Relaxed structures: CaSc4Pd5

The outermost plane of Ca on both faces of a (110) film of CaSc4Pd5 was replaced by Sr, Ba or La. The film has 40 atoms in its cell. They relaxed, at the in-plane lattice that an earlier step gave it.

A (110) film of CaSc4Pd5, about 9 Å thick (on the ordered crystal's own axes), relaxed in PBEsol:
40
Lattice="16.6038 0 0 0 4.6801 0 0 0 20.0201" pbc="T T F"
Ca 0 2.34 6.195
Sc 3.485 2.34 6.538
Sc 6.695 2.34 6.509
Sc 9.909 2.34 6.509
Sc 13.119 2.34 6.538
Pd 2.061 0 6.708
Pd 14.543 0 6.708
Pd 5.114 0 6.774
Pd 8.302 0 6.765
Pd 11.489 0 6.774
Pd 1.994 2.34 8.742
Pd 14.61 2.34 8.742
Ca 0 0 8.796
Pd 5.135 2.34 8.793
Pd 8.302 2.34 8.777
Pd 11.468 2.34 8.793
Sc 3.443 0 8.903
Sc 6.692 0 8.881
Sc 9.912 0 8.881
Sc 13.161 0 8.903
Sc 3.443 2.34 11.117
Sc 6.692 2.34 11.139
Sc 9.912 2.34 11.139
Sc 13.161 2.34 11.117
Pd 5.135 0 11.227
Pd 8.302 0 11.243
Pd 11.468 0 11.227
Ca 0 2.34 11.224
Pd 1.994 0 11.278
Pd 14.61 0 11.278
Pd 5.114 2.34 13.246
Pd 11.489 2.34 13.246
Pd 2.061 2.34 13.312
Pd 8.302 2.34 13.255
Pd 14.543 2.34 13.312
Sc 3.485 0 13.482
Sc 6.695 0 13.511
Sc 9.909 0 13.511
Sc 13.119 0 13.482
Ca 0 0 13.825

A (110) film of CaSc4Pd5, about 9 Å thick (on the ordered crystal's own axes), relaxed in r2SCAN:
40
Lattice="16.6038 0 0 0 4.6801 0 0 0 20.0201" pbc="T T F"
Ca 0 2.34 6.092
Sc 3.478 2.34 6.492
Sc 6.694 2.34 6.457
Sc 9.91 2.34 6.457
Sc 13.126 2.34 6.492
Pd 2.04 0 6.648
Pd 14.563 0 6.648
Pd 5.107 0 6.731
Pd 8.302 0 6.716
Pd 11.497 0 6.731
Pd 1.977 2.34 8.729
Pd 14.627 2.34 8.729
Ca 0 0 8.764
Pd 5.128 2.34 8.787
Pd 8.302 2.34 8.77
Pd 11.476 2.34 8.787
Sc 3.432 0 8.881
Sc 6.69 0 8.859
Sc 9.914 0 8.859
Sc 13.171 0 8.881
Sc 3.432 2.34 11.139
Sc 13.171 2.34 11.139
Pd 5.128 0 11.233
Pd 11.476 0 11.233
Sc 6.69 2.34 11.161
Sc 9.914 2.34 11.161
Pd 1.977 0 11.291
Pd 8.302 0 11.25
Pd 14.627 0 11.291
Ca 0 2.34 11.256
Pd 5.107 2.34 13.289
Pd 8.302 2.34 13.305
Pd 11.497 2.34 13.289
Pd 2.04 2.34 13.372
Pd 14.563 2.34 13.372
Sc 3.478 0 13.528
Sc 13.126 0 13.528
Sc 6.694 0 13.563
Sc 9.91 0 13.563
Ca 0 0 13.928

A (110) film of CaSc4Pd5, about 9 Å thick (on the ordered crystal's own axes), with Sr for the outermost Ca, relaxed in PBEsol:
40
Lattice="16.6038 0 0 0 4.6801 0 0 0 20.6303" pbc="T T F"
Sr 0 2.34 6.242
Sc 6.707 2.34 6.805
Sc 9.897 2.34 6.805
Sc 3.521 2.34 6.865
Sc 13.083 2.34 6.865
Pd 2.125 0 6.992
Pd 14.479 0 6.992
Pd 5.139 0 7.074
Pd 8.302 0 7.056
Pd 11.465 0 7.074
Ca 0 0 9.063
Pd 2.002 2.34 9.059
Pd 5.153 2.34 9.103
Pd 8.302 2.34 9.076
Pd 11.451 2.34 9.103
Pd 14.601 2.34 9.059
Sc 3.456 0 9.217
Sc 6.701 0 9.185
Sc 9.902 0 9.185
Sc 13.148 0 9.217
Sc 3.456 2.34 11.414
Sc 6.701 2.34 11.446
Sc 9.902 2.34 11.446
Sc 13.148 2.34 11.414
Pd 5.153 0 11.527
Pd 11.451 0 11.527
Pd 2.002 0 11.571
Pd 8.302 0 11.554
Pd 14.601 0 11.571
Ca 0 2.34 11.568
Pd 2.125 2.34 13.638
Pd 5.139 2.34 13.556
Pd 8.302 2.34 13.574
Pd 11.465 2.34 13.556
Pd 14.479 2.34 13.638
Sc 3.521 0 13.765
Sc 6.707 0 13.825
Sc 9.897 0 13.825
Sc 13.083 0 13.765
Sr 0 0 14.388

A (110) film of CaSc4Pd5, about 9 Å thick (on the ordered crystal's own axes), with Sr for the outermost Ca, relaxed in r2SCAN:
40
Lattice="16.6038 0 0 0 4.6801 0 0 0 20.6303" pbc="T T F"
Sr 0 2.34 6.105
Sc 3.512 2.34 6.824
Sc 6.707 2.34 6.753
Sc 9.897 2.34 6.753
Sc 13.092 2.34 6.824
Pd 2.106 0 6.928
Pd 14.498 0 6.928
Pd 5.132 0 7.03
Pd 8.302 0 7.004
Pd 11.472 0 7.03
Ca 0 0 9.023
Pd 1.983 2.34 9.051
Pd 5.143 2.34 9.097
Pd 8.302 2.34 9.07
Pd 11.461 2.34 9.097
Pd 14.62 2.34 9.051
Sc 3.444 0 9.194
Sc 6.699 0 9.162
Sc 9.905 0 9.162
Sc 13.16 0 9.194
Sc 3.444 2.34 11.436
Sc 13.16 2.34 11.436
Pd 5.143 0 11.533
Pd 11.461 0 11.533
Sc 6.699 2.34 11.468
Sc 9.905 2.34 11.468
Pd 1.983 0 11.579
Pd 8.302 0 11.56
Pd 14.62 0 11.579
Ca 0 2.34 11.607
Pd 5.132 2.34 13.6
Pd 8.302 2.34 13.626
Pd 11.472 2.34 13.6
Pd 2.106 2.34 13.702
Pd 14.498 2.34 13.702
Sc 3.512 0 13.806
Sc 13.092 0 13.806
Sc 6.707 0 13.877
Sc 9.897 0 13.877
Sr 0 0 14.525

A (110) film of CaSc4Pd5, about 9 Å thick (on the ordered crystal's own axes), with Ba for the outermost Ca, relaxed in PBEsol:
40
Lattice="16.6038 0 0 0 4.6801 0 0 0 20.6303" pbc="T T F"
Ba 0 2.34 6.041
Sc 6.714 2.34 6.8
Sc 9.89 2.34 6.8
Sc 3.542 2.34 6.877
Sc 13.061 2.34 6.877
Pd 2.153 0 6.978
Pd 14.451 0 6.978
Pd 5.149 0 7.073
Pd 8.302 0 7.051
Pd 11.454 0 7.073
Ca 0 0 9.043
Pd 2.007 2.34 9.056
Pd 5.159 2.34 9.107
Pd 8.302 2.34 9.073
Pd 11.445 2.34 9.107
Pd 14.597 2.34 9.056
Sc 3.458 0 9.222
Sc 6.706 0 9.185
Sc 9.898 0 9.185
Sc 13.146 0 9.222
Sc 3.458 2.34 11.408
Sc 6.706 2.34 11.446
Sc 9.898 2.34 11.446
Sc 13.146 2.34 11.408
Pd 5.159 0 11.523
Pd 11.445 0 11.523
Pd 2.007 0 11.575
Pd 8.302 0 11.557
Pd 14.597 0 11.575
Ca 0 2.34 11.587
Pd 5.149 2.34 13.557
Pd 8.302 2.34 13.579
Pd 11.454 2.34 13.557
Pd 2.153 2.34 13.652
Pd 14.451 2.34 13.652
Sc 3.542 0 13.753
Sc 6.714 0 13.831
Sc 9.89 0 13.831
Sc 13.061 0 13.753
Ba 0 0 14.59

A (110) film of CaSc4Pd5, about 9 Å thick (on the ordered crystal's own axes), with Ba for the outermost Ca, relaxed in r2SCAN:
40
Lattice="16.6038 0 0 0 4.6801 0 0 0 20.6303" pbc="T T F"
Ba 0 2.34 5.864
Sc 6.713 2.34 6.748
Sc 9.891 2.34 6.748
Sc 3.531 2.34 6.84
Sc 13.073 2.34 6.84
Pd 2.137 0 6.909
Pd 14.467 0 6.909
Pd 5.142 0 7.032
Pd 8.302 0 7.002
Pd 11.462 0 7.032
Ca 0 0 8.995
Pd 1.986 2.34 9.053
Pd 5.146 2.34 9.102
Pd 8.302 2.34 9.068
Pd 11.457 2.34 9.102
Pd 14.618 2.34 9.053
Sc 3.444 0 9.2
Sc 6.702 0 9.163
Sc 9.902 0 9.163
Sc 13.16 0 9.2
Sc 3.444 2.34 11.43
Sc 13.16 2.34 11.43
Pd 5.146 0 11.528
Pd 11.457 0 11.528
Sc 6.702 2.34 11.468
Sc 9.902 2.34 11.468
Pd 1.986 0 11.577
Pd 8.302 0 11.562
Pd 14.618 0 11.577
Ca 0 2.34 11.635
Pd 5.142 2.34 13.598
Pd 8.302 2.34 13.628
Pd 11.462 2.34 13.598
Pd 2.137 2.34 13.721
Pd 14.467 2.34 13.721
Sc 3.531 0 13.79
Sc 13.073 0 13.79
Sc 6.713 0 13.882
Sc 9.891 0 13.882
Ba 0 0 14.766

A (110) film of CaSc4Pd5, about 9 Å thick (on the ordered crystal's own axes), with La for the outermost Ca, relaxed in PBEsol:
40
Lattice="16.6038 0 0 0 4.6801 0 0 0 20.6303" pbc="T T F"
La 0 2.34 6.502
Sc 3.493 2.34 6.801
Sc 6.698 2.34 6.825
Sc 9.906 2.34 6.825
Sc 13.11 2.34 6.801
Pd 1.991 0 6.995
Pd 14.613 0 6.995
Pd 5.104 0 7.084
Pd 8.302 0 7.081
Pd 11.499 0 7.084
Pd 1.985 2.34 8.971
Pd 14.619 2.34 8.971
Pd 5.108 2.34 9.1
Pd 8.302 2.34 9.087
Pd 11.496 2.34 9.1
Ca 0 0 9.178
Sc 3.424 0 9.205
Sc 6.685 0 9.194
Sc 9.919 0 9.194
Sc 13.18 0 9.205
Sc 3.424 2.34 11.425
Sc 6.685 2.34 11.436
Sc 9.919 2.34 11.436
Sc 13.18 2.34 11.425
Pd 5.108 0 11.53
Pd 8.302 0 11.544
Pd 11.496 0 11.53
Ca 0 2.34 11.452
Pd 1.985 0 11.66
Pd 14.619 0 11.66
Pd 5.104 2.34 13.546
Pd 8.302 2.34 13.549
Pd 11.499 2.34 13.546
Pd 1.991 2.34 13.635
Pd 14.613 2.34 13.635
Sc 3.493 0 13.83
Sc 6.698 0 13.805
Sc 9.906 0 13.805
Sc 13.11 0 13.83
La 0 0 14.128

A (110) film of CaSc4Pd5, about 9 Å thick (on the ordered crystal's own axes), with La for the outermost Ca, relaxed in r2SCAN:
40
Lattice="16.6038 0 0 0 4.6801 0 0 0 20.6303" pbc="T T F"
La 0 2.34 6.39
Sc 3.489 2.34 6.756
Sc 6.697 2.34 6.772
Sc 9.907 2.34 6.772
Sc 13.115 2.34 6.756
Pd 1.991 0 6.932
Pd 14.613 0 6.932
Pd 5.104 0 7.038
Pd 8.302 0 7.031
Pd 11.5 0 7.038
Pd 1.976 2.34 8.958
Pd 14.628 2.34 8.958
Ca 0 0 9.143
Pd 5.107 2.34 9.094
Pd 8.302 2.34 9.078
Pd 11.496 2.34 9.094
Sc 3.417 0 9.185
Sc 6.684 0 9.172
Sc 9.92 0 9.172
Sc 13.187 0 9.185
Sc 3.417 2.34 11.445
Sc 13.187 2.34 11.445
Pd 5.107 0 11.537
Pd 11.496 0 11.537
Ca 0 2.34 11.487
Sc 6.684 2.34 11.458
Sc 9.92 2.34 11.458
Pd 8.302 0 11.553
Pd 1.976 0 11.673
Pd 14.628 0 11.673
Pd 5.104 2.34 13.593
Pd 8.302 2.34 13.6
Pd 11.5 2.34 13.593
Pd 1.991 2.34 13.698
Pd 14.613 2.34 13.698
Sc 3.489 0 13.874
Sc 6.697 0 13.858
Sc 9.907 0 13.858
Sc 13.115 0 13.874
La 0 0 14.241
